Relaxed structures: SnZrNb2S8

One point defect at a time was put into SnZrNb2S8: Sn-on-Nb antisite (site 2 of 2); Nb interstitial. The perfect cell has 24 atoms. Its lattice was held, and the atoms relaxed.

SnZrNb2S8 (P2/m), relaxed in r2SCAN+D3(BJ):
{"group": "P2/m", "cell": {"a": 6.272, "b": 3.514, "c": 11.634, "beta": 90.67}, "sites": [["Nb", "1e", 0.5, 0.5, 0], ["Nb", "1h", 0.5, 0.5, 0.5], ["S", "2m", 0.3414, 0, 0.1254], ["S", "2m", 0.3431, 0, 0.6244], ["S", "2n", 0.1766, 0.5, 0.8731], ["S", "2n", 0.1822, 0.5, 0.3748], ["Sn", "1c", 0, 0, 0.5], ["Zr", "1a", 0, 0, 0]]}

SnZrNb2S8 (P2/m), relaxed in rVV10:
{"group": "P2/m", "cell": {"a": 6.374, "b": 3.569, "c": 11.592, "beta": 90.66}, "sites": [["Nb", "1e", 0.5, 0.5, 0], ["Nb", "1h", 0.5, 0.5, 0.5], ["S", "2m", 0.3414, 0, 0.1268], ["S", "2m", 0.3462, 0, 0.6266], ["S", "2n", 0.1761, 0.5, 0.8718], ["S", "2n", 0.1878, 0.5, 0.3714], ["Sn", "1c", 0, 0, 0.5], ["Zr", "1a", 0, 0, 0]]}

A neutral Sn-on-Nb antisite (site 2 of 2) in SnZrNb2S8 (P2/m), 24-atom cell, relaxed in r2SCAN+D3(BJ):
{"group": "C2/m", "cell": {"a": 12.543, "b": 7.028, "c": 13.152, "beta": 117.8}, "sites": [["Nb", "2d", 0, 0.5, 0.5], ["Nb", "4i", 0.2495, 0.5, 0.9995], ["S", "4i", 0.0988, 0.5, 0.3745], ["S", "4i", 0.1017, 0, 0.3712], ["S", "4i", 0.1516, 0.5, 0.1265], ["S", "4i", 0.1517, 0, 0.1269], ["S", "8j", 0.1081, 0.2496, 0.8747], ["S", "8j", 0.1432, 0.258, 0.6263], ["Sn", "2c", 0, 0, 0.5], ["Sn", "4f", 0.25, 0.25, 0.5], ["Zr", "4g", 0, 0.2502, 0]]}

A neutral Sn-on-Nb antisite (site 2 of 2) in SnZrNb2S8 (P2/m), 24-atom cell, relaxed in rVV10:
{"group": "C2/m", "cell": {"a": 12.747, "b": 7.138, "c": 13.164, "beta": 118.29}, "sites": [["Nb", "2d", 0, 0.5, 0.5], ["Nb", "4i", 0.2492, 0.5, 0.9991], ["S", "4i", 0.0956, 0.5, 0.3715], ["S", "4i", 0.0998, 0, 0.367], ["S", "4i", 0.152, 0, 0.1281], ["S", "4i", 0.1521, 0.5, 0.1278], ["S", "8j", 0.1074, 0.2495, 0.8732], ["S", "8j", 0.1437, 0.2605, 0.6291], ["Sn", "2c", 0, 0, 0.5], ["Sn", "4f", 0.25, 0.25, 0.5], ["Zr", "4g", 0, 0.2503, 0]]}

A neutral Nb interstitial in SnZrNb2S8 (P2/m), 24-atom cell, relaxed in r2SCAN+D3(BJ):
25
Lattice="0 -7.0284 0 6.2715 -3.5142 -0.0362 -0.0697 3.5142 11.6338" pbc="T T T"
Zr 6.177 -7.056 -0.012
Zr 6.177 -3.487 -0.012
Nb 3.123 -1.757 0.012
Nb 3.064 -5.271 0.052
S 5.1 -8.785 1.511
S 2.049 -7.061 1.54
S 2.049 -3.481 1.54
S 5.128 -5.271 1.556
Nb 3.063 -5.271 3.04
S 0.994 -5.271 4.32
S 4.036 -7.094 4.374
S 4.036 -3.449 4.374
S 1.071 -1.757 4.389
Nb 3.02 -5.271 5.774
Sn 6.18 -6.978 5.893
Sn 6.18 -3.564 5.893
Nb 2.938 -1.757 5.933
S 4.977 -1.757 7.241
S 4.946 -5.271 7.292
S 2.014 -3.534 7.311
S 2.014 0.02 7.311
S 3.997 -3.51 10.189
S 0.962 -1.757 10.198
S 3.997 -0.005 10.189
S 0.964 1.757 10.239

A neutral Nb interstitial in SnZrNb2S8 (P2/m), 24-atom cell, relaxed in rVV10:
25
Lattice="0 -7.1376 0 6.3735 -3.5688 -0.0354 -0.0696 3.5688 11.5919" pbc="T T T"
Nb 3.12 -5.353 0.032
S 5.189 -8.922 1.498
S 2.079 -7.179 1.515
S 5.235 -5.353 1.54
S 2.079 -3.528 1.515
Nb 3.122 -5.353 2.993
S 1.041 -5.353 4.264
S 4.067 -7.202 4.358
S 4.067 -3.504 4.358
S 1.129 -1.784 4.366
Nb 3.078 -5.353 5.802
Sn 6.276 -7.089 5.901
Sn 6.276 -3.618 5.901
Nb 2.977 -1.784 5.961
S 4.981 -5.353 7.333
S 2.06 -3.592 7.345
S 5.008 -1.784 7.29
S 2.06 0.023 7.345
S 4.074 -3.565 10.109
S 0.981 -1.784 10.124
S 4.074 -0.004 10.109
S 0.984 1.784 10.168
Nb 3.119 -5.353 11.568
Zr 6.208 -3.599 11.551
Zr 6.208 0.03 11.551
